Relaxed structures: Pb3Sn2Se2Te3

Films of Pb3Sn2Se2Te3 with (100) faces were cut to different thicknesses. Each has the bulk's composition, and bare surfaces. Indices refer to the conventional cell of the ordered crystal (C2/m). The in-plane lattice was held at the bulk's, and all atoms relaxed.

The (100) surface of Pb3Sn2Se2Te3 (C2/m), 6.4 Å film, relaxed in r2SCAN (VASP):
10
Lattice="10.9323 0 0 0 4.4778 0 0 0 18.2717" pbc="T T F"
Te 5.178 2.239 6.385
Pb 0.236 2.239 7.127
Sn 6.895 0 7.314
Se 1.61 0 8.352
Pb 3.651 2.239 9.136
Te 9.117 2.239 9.136
Se 5.691 0 9.92
Sn 0.407 0 10.958
Pb 7.066 2.239 11.144
Te 2.123 2.239 11.886

The (100) surface of Pb3Sn2Se2Te3 (C2/m), 6.4 Å film, relaxed in PBEsol (VASP):
10
Lattice="10.7984 0 0 0 4.4158 0 0 0 18.2717" pbc="T T F"
Te 5.193 2.208 6.468
Pb 0.228 2.208 7.085
Sn 6.885 0 7.459
Se 1.625 0 8.267
Pb 3.606 2.208 9.136
Te 9.005 2.208 9.136
Se 5.587 0 10.005
Sn 0.327 0 10.813
Pb 6.984 2.208 11.187
Te 2.019 2.208 11.804

The (100) surface of Pb3Sn2Se2Te3 (C2/m), 12.7 Å film, relaxed in r2SCAN (VASP):
20
Lattice="10.9323 0 0 0 4.4778 0 0 0 24.6385" pbc="T T F"
Te 5.334 2.239 6.218
Pb 0.062 2.239 6.832
Sn 6.841 0 7.459
Se 1.509 0 7.847
Pb 3.803 2.239 8.875
Te 9.071 2.239 9.169
Se 5.47 0 9.933
Sn 10.801 0 10.313
Te 1.962 2.239 11.702
Pb 7.205 2.239 11.834
Pb 3.747 0 12.805
Te 8.99 0 12.937
Sn 0.151 2.239 14.325
Se 5.482 2.239 14.706
Te 1.881 0 15.469
Pb 7.149 0 15.764
Se 9.443 2.239 16.792
Sn 4.11 2.239 17.18
Pb 10.89 0 17.806
Te 5.618 0 18.42

The (100) surface of Pb3Sn2Se2Te3 (C2/m), 12.7 Å film, relaxed in PBEsol (VASP):
20
Lattice="10.7984 0 0 0 4.4158 0 0 0 24.6385" pbc="T T F"
Te 5.278 2.208 6.405
Pb 0.269 2.208 6.917
Sn 6.781 0 7.683
Se 1.696 0 7.975
Pb 3.761 2.208 9.037
Te 8.987 2.208 9.105
Se 5.428 0 10.186
Sn 10.709 0 10.344
Te 1.839 2.208 11.713
Pb 7.152 2.208 11.781
Pb 3.666 0 12.858
Te 8.979 0 12.926
Sn 0.109 2.208 14.295
Se 5.39 2.208 14.452
Te 1.831 0 15.533
Pb 7.057 0 15.601
Se 9.122 2.208 16.664
Sn 4.037 2.208 16.955
Pb 10.549 0 17.722
Te 5.54 0 18.233

The (100) surface of Pb3Sn2Se2Te3 (C2/m), 19.1 Å film, relaxed in r2SCAN (VASP):
30
Lattice="10.9323 0 0 0 4.4778 0 0 0 31.0053" pbc="T T F"
Te 5.256 2.239 6.316
Pb 0.271 2.239 6.756
Sn 6.809 0 7.529
Se 1.72 0 7.8
Pb 3.777 2.239 8.975
Te 9.169 2.239 8.97
Se 5.489 0 10.069
Sn 10.894 0 10.174
Te 1.815 2.239 11.736
Pb 7.156 2.239 11.718
Te 9.112 0 12.83
Pb 3.725 0 12.908
Sn 0 2.239 14.198
Se 5.531 2.239 14.242
Te 1.835 0 15.503
Pb 7.301 0 15.503
Sn 3.671 2.239 16.807
Se 9.071 2.239 16.763
Pb 10.877 0 18.097
Te 5.49 0 18.175
Te 1.855 2.239 19.27
Pb 7.447 2.239 19.287
Sn 3.709 0 20.831
Se 9.114 0 20.936
Te 5.434 2.239 22.036
Pb 10.826 2.239 22.03
Se 1.951 0 23.205
Sn 7.794 0 23.477
Pb 3.4 2.239 24.25
Te 9.346 2.239 24.689

The (100) surface of Pb3Sn2Se2Te3 (C2/m), 19.1 Å film, relaxed in PBEsol (VASP):
30
Lattice="10.7984 0 0 0 4.4158 0 0 0 31.0053" pbc="T T F"
Te 5.211 2.208 6.459
Pb 0.292 2.208 6.901
Sn 6.761 0 7.692
Se 1.759 0 7.934
Pb 3.717 2.208 9.092
Te 9.008 2.208 9.06
Se 5.426 0 10.221
Sn 10.77 0 10.274
Pb 7.076 2.208 11.738
Te 1.767 2.208 11.769
Pb 3.697 0 12.929
Te 9.017 0 12.874
Se 5.438 2.208 14.278
Sn 10.772 2.208 14.262
Te 1.813 0 15.503
Pb 7.212 0 15.503
Sn 3.652 2.208 16.743
Se 8.986 2.208 16.728
Te 5.406 0 18.131
Pb 10.727 0 18.076
Te 1.858 2.208 19.236
Pb 7.347 2.208 19.267
Sn 3.654 0 20.731
Se 8.998 0 20.784
Te 5.416 2.208 21.945
Pb 10.707 2.208 21.913
Se 1.866 0 23.071
Sn 7.663 0 23.314
Pb 3.334 2.208 24.104
Te 9.213 2.208 24.546
